Crystal record: Cd4Zn3S2Se5 (R3m)

The starting structure is that of CdSe (Fm-3m), with 2/7 of the Se replaced by S and 3/7 of the Cd replaced by Zn in one ordered arrangement.

How was it computed?
We optimised the atoms and lattice with plane-wave r2SCAN in VASP, keeping the symmetry. For comparison we relaxed it with PBEsol (VASP) and the machine-learned potential PET-OMat-S.

Computing times, on virtual CPUs of a shared Intel Xeon server
Method | k-points | One run
r2SCAN (VASP) | 9×9×9 | 7.9 min on 16 CPUs
PBEsol (VASP) | 9×9×9 | 3.4 min on 8 CPUs
PET-OMat-S | n/a | under 1 s on 1 CPU
One run is the wall time to compute the 14-atom cell from scratch, at fixed geometry with those k-points, plus any analysis of its bands, orbitals and charges, which differs between methods.

A machine-learned potential finds that this structure, once disturbed, distorts and gains at least 85 meV per atom. The formation energy's elemental references include the S8 molecule. The density of states is a broadened average over interpolated bands, and can be 20% or more from the value at the Fermi level itself.

What does the calculation predict?
Method | Formation energy (eV/atom) | Volume per atom (Å³) | Density of states within 0.4 eV of E_F (states/eV per atom)
r2SCAN | −0.593 | 20.42 | 0.19
PBEsol | −0.445 | 19.85 | 0.26
PET-OMat-S | −0.439 | 21.03 | n/a

It has no band gap in r2SCAN, and the states at the Fermi level are mainly Se p.

What is known of its stability?
At 0 K, PET-OMat-S finds it unstable, with imaginary vibration at the zone centre (down to 130i cm⁻¹).

Where are the atoms?
data_Cd4Zn3S2Se5
_symmetry_space_group_name_H-M 'R3m'
_symmetry_Int_Tables_number 160
_cell_length_a 3.851
_cell_length_b 3.851
_cell_length_c 66.789
_cell_angle_alpha 90
_cell_angle_beta 90
_cell_angle_gamma 120
loop_
_atom_site_label
_atom_site_fract_x
_atom_site_fract_y
_atom_site_fract_z
S1 0 0 0.6469
S2 0 0 0.355
Zn1 0 0 0.0007
Zn2 0 0 0.5749
Zn3 0 0 0.7094
Se1 0 0 0.9301
Se2 0 0 0.2191
Se3 0 0 0.5008
Se4 0 0 0.783
Se5 0 0 0.0648
Cd1 0 0 0.2896
Cd2 0 0 0.8599
Cd3 0 0 0.1419
Cd4 0 0 0.424